Relaxed structures: Zr2Sn2PtS10

In Zr2Sn2PtS10, one Zr atom in 6 was replaced by Sc or In. All runs used one cell of 45 atoms, in which the atoms and the lattice relaxed.

Sc substituting for Zr in Zr2Sn2PtS10 (P-3m1), 1 in 6, relaxed in r2SCAN+D3(BJ):
{"group": "P31m", "cell": {"a": 6.303, "c": 28.28}, "sites": [["Pt", "1a", 0, 0, 0.0053], ["Pt", "2b", "1/3", "2/3", 0.0053], ["S", "3c", 0, 0.3333, 0.5515], ["S", "3c", 0, 0.3333, 0.7607], ["S", "3c", 0, 0.3334, 0.3406], ["S", "3c", 0, 0.3334, 0.9635], ["S", "3c", 0, 0.3358, 0.1354], ["S", "3c", 0, 0.6666, 0.2377], ["S", "3c", 0, 0.6667, 0.6553], ["S", "3c", 0, 0.6667, 0.8637], ["S", "3c", 0, 0.6667, 0.4445], ["S", "3c", 0, 0.6667, 0.0466], ["Sc", "1a", 0, 0, 0.1867], ["Sn", "1a", 0, 0, 0.3924], ["Sn", "1a", 0, 0, 0.6033], ["Sn", "2b", "1/3", "2/3", 0.3924], ["Sn", "2b", "1/3", "2/3", 0.6033], ["Zr", "1a", 0, 0, 0.8121], ["Zr", "2b", "1/3", "2/3", 0.1878], ["Zr", "2b", "1/3", "2/3", 0.8121]]}

Sc substituting for Zr in Zr2Sn2PtS10 (P-3m1), 1 in 6, relaxed in rVV10:
{"group": "P31m", "cell": {"a": 6.406, "c": 28.132}, "sites": [["Pt", "1a", 0, 0, 0.0042], ["Pt", "2b", "1/3", "2/3", 0.0042], ["S", "3c", 0, 0.3333, 0.7592], ["S", "3c", 0, 0.3333, 0.5494], ["S", "3c", 0, 0.3334, 0.3403], ["S", "3c", 0, 0.3334, 0.9612], ["S", "3c", 0, 0.3355, 0.1366], ["S", "3c", 0, 0.6664, 0.2398], ["S", "3c", 0, 0.6667, 0.6562], ["S", "3c", 0, 0.6667, 0.8632], ["S", "3c", 0, 0.6667, 0.0467], ["S", "3c", 0, 0.6667, 0.4471], ["Sc", "1a", 0, 0, 0.1883], ["Sn", "1a", 0, 0, 0.3935], ["Sn", "1a", 0, 0, 0.6027], ["Sn", "2b", "1/3", "2/3", 0.3936], ["Sn", "2b", "1/3", "2/3", 0.6027], ["Zr", "1a", 0, 0, 0.811], ["Zr", "2b", "1/3", "2/3", 0.1893], ["Zr", "2b", "1/3", "2/3", 0.811]]}

In substituting for Zr in Zr2Sn2PtS10 (P-3m1), 1 in 6, relaxed in r2SCAN+D3(BJ):
{"group": "P31m", "cell": {"a": 6.311, "c": 28.294}, "sites": [["In", "1a", 0, 0, 0.1824], ["Pt", "1a", 0, 0, 0.005], ["Pt", "2b", "1/3", "2/3", 0.0053], ["S", "3c", 0, 0.3333, 0.761], ["S", "3c", 0, 0.3333, 0.552], ["S", "3c", 0, 0.3335, 0.3414], ["S", "3c", 0, 0.3338, 0.9634], ["S", "3c", 0, 0.3477, 0.1331], ["S", "3c", 0, 0.6634, 0.2377], ["S", "3c", 0, 0.6667, 0.6557], ["S", "3c", 0, 0.6667, 0.8638], ["S", "3c", 0, 0.6668, 0.4451], ["S", "3c", 0, 0.6671, 0.0463], ["Sn", "1a", 0, 0, 0.3931], ["Sn", "1a", 0, 0, 0.6038], ["Sn", "2b", "1/3", "2/3", 0.3932], ["Sn", "2b", "1/3", "2/3", 0.6038], ["Zr", "1a", 0, 0, 0.8123], ["Zr", "2b", "1/3", "2/3", 0.188], ["Zr", "2b", "1/3", "2/3", 0.8123]]}

In substituting for Zr in Zr2Sn2PtS10 (P-3m1), 1 in 6, relaxed in rVV10:
{"group": "P31m", "cell": {"a": 6.419, "c": 28.123}, "sites": [["In", "1a", 0, 0, 0.1835], ["Pt", "1a", 0, 0, 0.0039], ["Pt", "2b", "1/3", "2/3", 0.0041], ["S", "3c", 0, 0.3333, 0.7595], ["S", "3c", 0, 0.3333, 0.5498], ["S", "3c", 0, 0.3334, 0.341], ["S", "3c", 0, 0.3337, 0.9611], ["S", "3c", 0, 0.3503, 0.1341], ["S", "3c", 0, 0.6609, 0.2403], ["S", "3c", 0, 0.6667, 0.8632], ["S", "3c", 0, 0.6667, 0.6565], ["S", "3c", 0, 0.6667, 0.4477], ["S", "3c", 0, 0.667, 0.0464], ["Sn", "1a", 0, 0, 0.3941], ["Sn", "1a", 0, 0, 0.6031], ["Sn", "2b", "1/3", "2/3", 0.3942], ["Sn", "2b", "1/3", "2/3", 0.6031], ["Zr", "1a", 0, 0, 0.8112], ["Zr", "2b", "1/3", "2/3", 0.19], ["Zr", "2b", "1/3", "2/3", 0.8112]]}
